Relaxed structures: Au2Al

In Au2Al, one Al atom in 9 was replaced by In, Hg or Pb. All runs used one cell of 27 atoms, in which the atoms and the lattice relaxed.

In substituting for Al in Au2Al (I4/mmm), 1 in 9, relaxed in r2SCAN:
{"group": "I4/mmm", "cell": {"a": 10.105, "c": 8.824}, "sites": [["Al", "8h", 0.1646, 0.1646, 0.5], ["Al", "8i", 0, 0.3364, 0], ["Au", "4e", 0, 0, 0.3429], ["Au", "16m", 0.1719, 0.1719, 0.1566], ["Au", "16n", 0, 0.3325, 0.3434], ["In", "2a", 0, 0, 0]]}

In substituting for Al in Au2Al (I4/mmm), 1 in 9, relaxed in PBEsol:
{"group": "I4/mmm", "cell": {"a": 10.064, "c": 8.753}, "sites": [["Al", "8h", 0.1649, 0.1649, 0.5], ["Al", "8i", 0, 0.3358, 0], ["Au", "4e", 0, 0, 0.3425], ["Au", "16m", 0.1715, 0.1715, 0.1577], ["Au", "16n", 0, 0.3327, 0.3428], ["In", "2a", 0, 0, 0]]}

In substituting for Al in Au2Al (I4/mmm), 1 in 9, relaxed in HSE06:
{"group": "I4/mmm", "cell": {"a": 10.072, "c": 8.891}, "sites": [["Al", "8h", 0.1648, 0.1648, 0.5], ["Al", "8i", 0, 0.3361, 0], ["Au", "4e", 0, 0, 0.3434], ["Au", "16m", 0.1718, 0.1718, 0.1564], ["Au", "16n", 0, 0.3328, 0.344], ["In", "2a", 0, 0, 0]]}

Hg substituting for Al in Au2Al (I4/mmm), 1 in 9, relaxed in r2SCAN:
{"group": "I4/mmm", "cell": {"a": 10.068, "c": 8.905}, "sites": [["Al", "8h", 0.1642, 0.1642, 0.5], ["Al", "8i", 0, 0.3355, 0], ["Au", "4e", 0, 0, 0.344], ["Au", "16m", 0.173, 0.173, 0.1561], ["Au", "16n", 0, 0.3326, 0.3442], ["Hg", "2a", 0, 0, 0]]}

Hg substituting for Al in Au2Al (I4/mmm), 1 in 9, relaxed in PBEsol:
{"group": "I4/mmm", "cell": {"a": 10.024, "c": 8.828}, "sites": [["Al", "8h", 0.1647, 0.1647, 0.5], ["Al", "8i", 0, 0.3346, 0], ["Au", "4e", 0, 0, 0.3435], ["Au", "16m", 0.1722, 0.1722, 0.1573], ["Au", "16n", 0, 0.3331, 0.3437], ["Hg", "2a", 0, 0, 0]]}

Hg substituting for Al in Au2Al (I4/mmm), 1 in 9, relaxed in HSE06:
{"group": "I4/mmm", "cell": {"a": 10.02, "c": 8.992}, "sites": [["Al", "8h", 0.1644, 0.1644, 0.5], ["Al", "8i", 0, 0.3344, 0], ["Au", "4e", 0, 0, 0.3444], ["Au", "16m", 0.1729, 0.1729, 0.1559], ["Au", "16n", 0, 0.3331, 0.3451], ["Hg", "2a", 0, 0, 0]]}

Pb substituting for Al in Au2Al (I4/mmm), 1 in 9, relaxed in r2SCAN:
{"group": "I4/mmm", "cell": {"a": 10.286, "c": 8.695}, "sites": [["Al", "8h", 0.1642, 0.1642, 0.5], ["Al", "8i", 0, 0.3399, 0], ["Au", "4e", 0, 0, 0.3431], ["Au", "16m", 0.1745, 0.1745, 0.1583], ["Au", "16n", 0, 0.3314, 0.3407], ["Pb", "2a", 0, 0, 0]]}

Pb substituting for Al in Au2Al (I4/mmm), 1 in 9, relaxed in PBEsol:
{"group": "I4/mmm", "cell": {"a": 10.225, "c": 8.639}, "sites": [["Al", "8h", 0.1646, 0.1646, 0.5], ["Al", "8i", 0, 0.3386, 0], ["Au", "4e", 0, 0, 0.3426], ["Au", "16m", 0.1738, 0.1738, 0.1593], ["Au", "16n", 0, 0.3318, 0.3402], ["Pb", "2a", 0, 0, 0]]}

Pb substituting for Al in Au2Al (I4/mmm), 1 in 9, relaxed in HSE06:
{"group": "I4/mmm", "cell": {"a": 10.187, "c": 8.848}, "sites": [["Al", "8h", 0.1641, 0.1641, 0.5], ["Al", "8i", 0, 0.3393, 0], ["Au", "4e", 0, 0, 0.3435], ["Au", "16m", 0.1749, 0.1749, 0.1567], ["Au", "16n", 0, 0.3315, 0.3424], ["Pb", "2a", 0, 0, 0]]}
